NbSi4C4Sn (Imm2)

This crystal was built from GeSi4C4Sn (Imm2; itself made from SiC by substitution) by replacing Ge by Nb.

Method
We optimised the atoms and lattice with plane-wave PBE in VASP, keeping the symmetry. For comparison we relaxed it with the machine-learned potential MACE-MPA-0.

Computing times, on virtual CPUs of a shared server
Method | k-points | One run
PBE (VASP) | 9×9×9 | 2.6 min on 8 CPUs
MACE-MPA-0 | n/a | under 1 s on 1 CPU
One run is the wall time to compute the 10-atom cell from scratch, at fixed geometry with those k-points, plus any analysis of its bands, orbitals and charges, which differs between methods.

A machine-learned potential finds that this structure, once disturbed, distorts and gains at least 207 meV per atom. The density of states is a broadened average over interpolated bands, and can be 20% or more from the value at the Fermi level itself. The formation energy's elemental references include diamond-cubic C.

Structure
{"space_group": "Imm2 (No. 44)", "abc_angstrom": [3.093, 18.427, 4.699], "angles": [90, 90, 90], "sites": [["C", "4d", 0, 0.135, 0.0196], ["C", "4d", 0, 0.29, 0.0287], ["Si", "4d", 0, 0.3722, 0.2852], ["Si", "4d", 0, 0.2085, 0.2921], ["Nb", "2b", 0, 0.5, 0.0012], ["Sn", "2a", 0, 0, 0.9976]]}

Properties
Method | Formation energy (eV/atom) | Volume per atom (Å³) | Density of states at E_F (states/eV per atom)
PBE | 0.261 | 13.39 | 0.34
MACE-MPA-0 | 0.159 | 13.61 | n/a

It has no band gap in PBE, and the states at the Fermi level are mainly Nb d and C p.

Stability
At 0 K, MACE-MPA-0 finds it unstable, with imaginary vibration at the zone centre (down to 78i cm⁻¹). In PBE it is unstable against its elements.